SnPbZrTiO6 (Pmm2)

SnPbZrTiO6 was modelled from Pb2ZrTiO6 (Amm2; itself made from PbTiO3 by substitution) by relaxing it anew from a structure of space group P4mm, then replacing 50% of the Pb by Sn in an ordered pattern.

Method
The geometry is from PBEsol (our DFT code, 420 eV cutoff) under symmetry constraints. Single-point runs followed with the hybrid HSE03 (VASP). Values from local-orbital LDA+U (SIESTA; U = 2.5 eV on Ti 3d) follow a separate relaxation.

Computing times, on virtual CPUs of a shared Intel Xeon (Granite Rapids) server
Method | k-points | One run
PBEsol (our DFT code) | 4×4×6 | 57 s on 1 CPU
LDA+U (SIESTA) | 4×4×6 | not given
r2SCAN (GPAW) | 4×4×6 | not given
HSE03 (VASP) | 3×3×3 | not given
One run is the wall time to compute the 10-atom cell from scratch, at fixed geometry with those k-points, plus any analysis of its bands, orbitals and charges, which differs between methods.

The HSE03 k-mesh misses a band edge, which was reached by a step of 0.56 eV along the PBEsol bands. Spin-orbit coupling is left out of the properties listed below, though the crystal holds Pb.

Structure
data_SnPbZrTiO6
_symmetry_space_group_name_H-M 'Pmm2'
_symmetry_Int_Tables_number 25
_cell_length_a 5.586
_cell_length_b 5.597
_cell_length_c 4.331
_cell_angle_alpha 90
_cell_angle_beta 90
_cell_angle_gamma 90
loop_
_atom_site_label
_atom_site_fract_x
_atom_site_fract_y
_atom_site_fract_z
O1 0.244 0.2398 0.6435
O2 0 0 0.1389
O3 0.5 0.5 0.0917
Ti1 0 0 0.5391
Zr1 0.5 0.5 0.5427
Sn1 0.5 0 0.9536
Pb1 0 0.5 0.9989

Stability
At 0 K, PBEsol finds it unstable, with imaginary vibration at the zone centre (down to 35i cm⁻¹).

Properties
Band gap (eV): PBEsol gives 1.49, HSE03 gives 2.42, LDA+U gives 1.56
Formation energy (eV/atom): PBEsol gives −2.439
Volume per atom (Å³): PBEsol gives 13.54, LDA+U gives 13.13
Harmonic-mean electron mass (m_e): LDA+U gives 0.304

In PBEsol the gap is indirect; the valence edge is mainly O p and Sn s.